Relaxed structures: SrMg2Ag3

In SrMg2Ag3, a fraction x of the Sr atoms was replaced by Ba. Every composition used one cell of 12 atoms with 2 of these sites, and the atoms and the lattice relaxed.

SrMg2Ag3 (P6/mmm), relaxed in r2SCAN (our DFT code):
{"group": "P6/mmm", "cell": {"a": 5.965, "c": 4.436}, "sites": [["Ag", "3g", 0, 0.5, 0.5], ["Mg", "2c", "1/3", "2/3", 0], ["Sr", "1a", 0, 0, 0]]}

SrMg2Ag3 (P6/mmm), relaxed in PBEsol (our DFT code):
{"group": "P6/mmm", "cell": {"a": 5.899, "c": 4.403}, "sites": [["Ag", "3g", 0, 0.5, 0.5], ["Mg", "2c", "1/3", "2/3", 0], ["Sr", "1a", 0, 0, 0]]}

SrMg2Ag3 (P6/mmm), relaxed in mBEEF (VASP):
{"group": "P6/mmm", "cell": {"a": 6.019, "c": 4.366}, "sites": [["Ag", "3g", 0, 0.5, 0.5], ["Mg", "2c", "1/3", "2/3", 0], ["Sr", "1a", 0, 0, 0]]}

SrMg2Ag3 (P6/mmm), relaxed in r2SCAN+SOC (our DFT code):
{"group": "P6/mmm", "cell": {"a": 5.965, "c": 4.431}, "sites": [["Ag", "3g", 0, 0.5, 0.5], ["Mg", "2c", "1/3", "2/3", 0], ["Sr", "1a", 0, 0, 0]]}

SrMg2Ag3 (P6/mmm), relaxed in HSE12s (our DFT code):
{"group": "P6/mmm", "cell": {"a": 6.035, "c": 4.494}, "sites": [["Ag", "3g", 0, 0.5, 0.5], ["Mg", "2c", "1/3", "2/3", 0], ["Sr", "1a", 0, 0, 0]]}

SrMg2Ag3 (P6/mmm), relaxed in HSE06 (our DFT code):
{"group": "P6/mmm", "cell": {"a": 6.022, "c": 4.476}, "sites": [["Ag", "3g", 0, 0.5, 0.5], ["Mg", "2c", "1/3", "2/3", 0], ["Sr", "1a", 0, 0, 0]]}

SrMg2Ag3 (P6/mmm), relaxed in WC (SIESTA):
{"group": "P6/mmm", "cell": {"a": 5.9, "c": 4.445}, "sites": [["Ag", "3g", 0, 0.5, 0.5], ["Mg", "2c", "1/3", "2/3", 0], ["Sr", "1a", 0, 0, 0]]}

BaSrMg4Ag6 (P6/mmm), relaxed in PBEsol (our DFT code):
{"group": "P6/mmm", "cell": {"a": 5.961, "c": 8.811}, "sites": [["Ag", "6i", 0, 0.5, 0.2521], ["Ba", "1a", 0, 0, 0], ["Mg", "2c", "1/3", "2/3", 0], ["Mg", "2d", "1/3", "2/3", 0.5], ["Sr", "1b", 0, 0, 0.5]]}

BaSrMg4Ag6 (P6/mmm), relaxed in mBEEF (VASP):
{"group": "P6/mmm", "cell": {"a": 6.088, "c": 8.755}, "sites": [["Ag", "6i", 0, 0.5, 0.2524], ["Ba", "1a", 0, 0, 0], ["Mg", "2c", "1/3", "2/3", 0], ["Mg", "2d", "1/3", "2/3", 0.5], ["Sr", "1b", 0, 0, 0.5]]}

BaSrMg4Ag6 (P6/mmm), relaxed in r2SCAN+SOC (our DFT code):
{"group": "P6/mmm", "cell": {"a": 6.036, "c": 8.872}, "sites": [["Ag", "6i", 0, 0.5, 0.2521], ["Ba", "1a", 0, 0, 0], ["Mg", "2c", "1/3", "2/3", 0], ["Mg", "2d", "1/3", "2/3", 0.5], ["Sr", "1b", 0, 0, 0.5]]}

BaSrMg4Ag6 (P6/mmm), relaxed in HSE12s (our DFT code):
{"group": "P6/mmm", "cell": {"a": 6.099, "c": 9.026}, "sites": [["Ag", "6i", 0, 0.5, 0.2522], ["Ba", "1a", 0, 0, 0], ["Mg", "2c", "1/3", "2/3", 0], ["Mg", "2d", "1/3", "2/3", 0.5], ["Sr", "1b", 0, 0, 0.5]]}

BaSrMg4Ag6 (P6/mmm), relaxed in HSE06 (our DFT code):
{"group": "P6/mmm", "cell": {"a": 6.084, "c": 8.991}, "sites": [["Ag", "6i", 0, 0.5, 0.2522], ["Ba", "1a", 0, 0, 0], ["Mg", "2c", "1/3", "2/3", 0], ["Mg", "2d", "1/3", "2/3", 0.5], ["Sr", "1b", 0, 0, 0.5]]}

BaSrMg4Ag6 (P6/mmm), relaxed in WC (SIESTA):
{"group": "P6/mmm", "cell": {"a": 5.963, "c": 8.899}, "sites": [["Ag", "6i", 0, 0.5, 0.2521], ["Ba", "1a", 0, 0, 0], ["Mg", "2c", "1/3", "2/3", 0], ["Mg", "2d", "1/3", "2/3", 0.5], ["Sr", "1b", 0, 0, 0.5]]}

BaMg2Ag3 (P6/mmm), relaxed in r2SCAN (our DFT code):
{"group": "P6/mmm", "cell": {"a": 6.143, "c": 4.405}, "sites": [["Ag", "3g", 0, 0.5, 0.5], ["Ba", "1a", 0, 0, 0], ["Mg", "2c", "1/3", "2/3", 0]]}

BaMg2Ag3 (P6/mmm), relaxed in PBEsol (our DFT code):
{"group": "P6/mmm", "cell": {"a": 6.046, "c": 4.382}, "sites": [["Ag", "3g", 0, 0.5, 0.5], ["Ba", "1a", 0, 0, 0], ["Mg", "2c", "1/3", "2/3", 0]]}

BaMg2Ag3 (P6/mmm), relaxed in r2SCAN+SOC (our DFT code):
{"group": "P6/mmm", "cell": {"a": 6.141, "c": 4.402}, "sites": [["Ag", "3g", 0, 0.5, 0.5], ["Ba", "1a", 0, 0, 0], ["Mg", "2c", "1/3", "2/3", 0]]}

BaMg2Ag3 (P6/mmm), relaxed in HSE06 (our DFT code):
{"group": "P6/mmm", "cell": {"a": 6.185, "c": 4.471}, "sites": [["Ag", "3g", 0, 0.5, 0.5], ["Ba", "1a", 0, 0, 0], ["Mg", "2c", "1/3", "2/3", 0]]}

BaMg2Ag3 (P6/mmm), relaxed in WC (SIESTA):
{"group": "P6/mmm", "cell": {"a": 6.005, "c": 4.483}, "sites": [["Ag", "3g", 0, 0.5, 0.5], ["Ba", "1a", 0, 0, 0], ["Mg", "2c", "1/3", "2/3", 0]]}
